BiSb3Te6 (R-3m)

BiSb3Te6 was derived from Bi2Te3 (R-3m) by replacing 75% of the Bi by Sb in an ordered pattern, then rearranging the Sb and Bi atoms into a pattern of space group R-3m.

How was it computed?
We optimised the atoms and lattice with plane-wave PBE+D3(BJ) in VASP, keeping the symmetry. We then ran r2SCAN+D4 (VASP) on the result. For comparison we relaxed it with the machine-learned potential PET-OMat-S+D3(BJ).

Computing times, on virtual CPUs of a shared server
Method | k-points | One run
PBE+D3(BJ) (VASP) | 3×3×3 | 5.5 min on 1 CPU
r2SCAN+D4 (VASP) | 3×3×3 | 7.4 min on 1 CPU
HSE06 (VASP) | 2×2×2 | 5.9 min on 8 CPUs
PET-OMat-S+D3(BJ) | n/a | under 1 s on 1 CPU
One run is the wall time to compute the 20-atom cell from scratch, at fixed geometry with those k-points, plus any analysis of its bands, orbitals and charges, which differs between methods.

Spin-orbit coupling is left out of the properties listed below, though the crystal holds Bi and Te.

What does the calculation predict?
Property | Method and value
Band gap (eV) | PBE+D3(BJ) gives 0.00, r2SCAN+D4 gives 0.11
Formation energy (eV/atom) | PBE+D3(BJ) gives −0.152, PET-OMat-S+D3(BJ) gives −0.151
Volume per atom (Å³) | PBE+D3(BJ) gives 31.96, PET-OMat-S+D3(BJ) gives 32.54
Bulk modulus (GPa) | PET-OMat-S+D3(BJ) gives 34

It has no band gap in PBE+D3(BJ).

What has been measured?
The measured lattice constant c is 30.5129 Å (Melnikov et al., 2014), while PBE+D3(BJ) gives 29.907 Å. The measured band gap is 0.17 eV (Sharma et al., 2014; one of 2 reports), while PBE+D3(BJ) gives 0.00 eV.

What is known of its stability?
At 0 K, PET-OMat-S+D3(BJ) finds no imaginary vibration in a supercell of 80 atoms.

Where are the atoms?
{"space_group": "R-3m (No. 166, hexagonal axes)", "abc_angstrom": [8.605, 8.605, 29.907], "angles": [90, 90, 120], "sites": [["Te", "6c", 0, 0, 0.2118], ["Te", "18h", 0.1622, 0.3244, 0.1243], ["Te", "3a", 0, 0, 0], ["Te", "9e", 0, 0.5, 0], ["Sb", "18h", 0.3318, 0.1659, 0.0656], ["Bi", "6c", 0, 0, 0.4008]]}